Relaxed structures: Y3Pd12In

One point defect at a time was put into Y3Pd12In: Y vacancy (site 1 of 2); Pd-on-Y antisite (site 1 of 2). The perfect cell has 32 atoms. Its lattice was held, and the atoms relaxed.

Y3Pd12In (P4/mmm), relaxed in r2SCAN:
{"group": "P4/mmm", "cell": {"a": 4.085, "c": 16.186}, "sites": [["In", "1b", 0, 0, 0.5], ["Pd", "1c", 0.5, 0.5, 0], ["Pd", "1d", 0.5, 0.5, 0.5], ["Pd", "2h", 0.5, 0.5, 0.253], ["Pd", "4i", 0, 0.5, 0.1265], ["Pd", "4i", 0, 0.5, 0.3804], ["Y", "1a", 0, 0, 0], ["Y", "2g", 0, 0, 0.2542]]}

Y3Pd12In (P4/mmm), relaxed in PBEsol:
{"group": "P4/mmm", "cell": {"a": 4.046, "c": 16.065}, "sites": [["In", "1b", 0, 0, 0.5], ["Pd", "1c", 0.5, 0.5, 0], ["Pd", "1d", 0.5, 0.5, 0.5], ["Pd", "2h", 0.5, 0.5, 0.2533], ["Pd", "4i", 0, 0.5, 0.1265], ["Pd", "4i", 0, 0.5, 0.3801], ["Y", "1a", 0, 0, 0], ["Y", "2g", 0, 0, 0.2533]]}

A neutral Y vacancy (site 1 of 2) in Y3Pd12In (P4/mmm), 32-atom cell, relaxed in r2SCAN:
{"group": "I4/mmm", "cell": {"a": 5.777, "c": 32.372}, "sites": [["In", "4e", 0, 0, 0.2491], ["Pd", "4c", 0, 0.5, 0], ["Pd", "4d", 0, 0.5, 0.25], ["Pd", "8g", 0, 0.5, 0.124], ["Pd", "16m", 0.2411, 0.2411, 0.0599], ["Pd", "16m", 0.2482, 0.2482, 0.3109], ["Y", "2b", 0, 0, 0.5], ["Y", "4e", 0, 0, 0.1266], ["Y", "4e", 0, 0, 0.3777]]}

A neutral Y vacancy (site 1 of 2) in Y3Pd12In (P4/mmm), 32-atom cell, relaxed in PBEsol:
{"group": "I4/mmm", "cell": {"a": 5.723, "c": 32.129}, "sites": [["In", "4e", 0, 0, 0.2492], ["Pd", "4c", 0, 0.5, 0], ["Pd", "4d", 0, 0.5, 0.25], ["Pd", "8g", 0, 0.5, 0.124], ["Pd", "16m", 0.2409, 0.2409, 0.0597], ["Pd", "16m", 0.2483, 0.2483, 0.3112], ["Y", "2b", 0, 0, 0.5], ["Y", "4e", 0, 0, 0.1261], ["Y", "4e", 0, 0, 0.3779]]}

A neutral Pd-on-Y antisite (site 1 of 2) in Y3Pd12In (P4/mmm), 32-atom cell, relaxed in r2SCAN:
{"group": "I4/mmm", "cell": {"a": 5.777, "c": 32.372}, "sites": [["In", "4e", 0, 0, 0.2494], ["Pd", "2a", 0, 0, 0], ["Pd", "4c", 0, 0.5, 0], ["Pd", "4d", 0, 0.5, 0.25], ["Pd", "8g", 0, 0.5, 0.1251], ["Pd", "16m", 0.2447, 0.2447, 0.0613], ["Pd", "16m", 0.249, 0.249, 0.3104], ["Y", "2b", 0, 0, 0.5], ["Y", "4e", 0, 0, 0.1267], ["Y", "4e", 0, 0, 0.3751]]}

A neutral Pd-on-Y antisite (site 1 of 2) in Y3Pd12In (P4/mmm), 32-atom cell, relaxed in PBEsol:
{"group": "I4/mmm", "cell": {"a": 5.723, "c": 32.129}, "sites": [["In", "4e", 0, 0, 0.2494], ["Pd", "2a", 0, 0, 0], ["Pd", "4c", 0, 0.5, 0], ["Pd", "4d", 0, 0.5, 0.25], ["Pd", "8g", 0, 0.5, 0.125], ["Pd", "16m", 0.2446, 0.2446, 0.0612], ["Pd", "16m", 0.249, 0.249, 0.3106], ["Y", "2b", 0, 0, 0.5], ["Y", "4e", 0, 0, 0.1264], ["Y", "4e", 0, 0, 0.3752]]}
